Na2MgCuF6 (R3)

This crystal was built from Na2MgHgF6 (R3) by rearranging the Na and Hg atoms into a pattern of space group R3, then replacing Hg by Cu.

How was it computed?
VASP relaxed the cell in r2SCAN, with PBE PAW potentials (F, Na_pv, Mg, Cu), a 520 eV cutoff, Gaussian smearing of 0.02 eV. A copy was also relaxed with PBEsol (GPAW) and the machine-learned potential SevenNet-0.

Computing times, on virtual CPUs of a shared Intel Xeon server
Method | k-points | One run
r2SCAN (VASP) | 5×5×5 | not given
r2SCAN (GPAW) | 5×5×5 | 37 min on 8 CPUs
PBEsol (GPAW) | 5×5×5 | 12 min on 8 CPUs
SevenNet-0 | n/a | under 1 s on 1 CPU
One run is the wall time to compute the 20-atom cell from scratch, at fixed geometry with those k-points, plus any analysis of its bands, orbitals and charges, which differs between methods.

A machine-learned potential finds that this structure, once disturbed, distorts and gains at least 9 meV per atom. r2SCAN often misses the gap of magnetic compounds like this one. The spins were started parallel, and another order may lie lower.

Where are the atoms?
data_Na2MgCuF6
_symmetry_space_group_name_H-M 'R3'
_symmetry_Int_Tables_number 146
_cell_length_a 5.335
_cell_length_b 5.335
_cell_length_c 28.493
_cell_angle_alpha 90
_cell_angle_beta 90
_cell_angle_gamma 120
loop_
_atom_site_label
_atom_site_fract_x
_atom_site_fract_y
_atom_site_fract_z
F1 0.4008 0.0112 0.2712
F2 0.0488 0.3357 0.117
F3 0.3357 0.3208 0.1908
F4 0.6097 0.0187 0.0165
Na1 0 0 0.0006
Cu1 0 0 0.4938
Na2 0 0 0.2932
Na3 0 0 0.7464
Mg1 0 0 0.1536
Mg2 0 0 0.6406
Na4 0 0 0.3959
Cu2 0 0 0.8951

What does the calculation predict?
Property | r2SCAN | PBEsol | SevenNet-0
Formation energy (eV/atom) | −2.864 | −2.545 | −2.561
Spin moment per atom (μB) | 0.10 | 0.10 | n/a
Volume per atom (Å³) | 11.71 | 12.00 | 12.36

It has no band gap in r2SCAN.

What is known of its stability?
At 0 K, SevenNet-0 finds it unstable, with imaginary vibration at the zone centre (down to 57i cm⁻¹).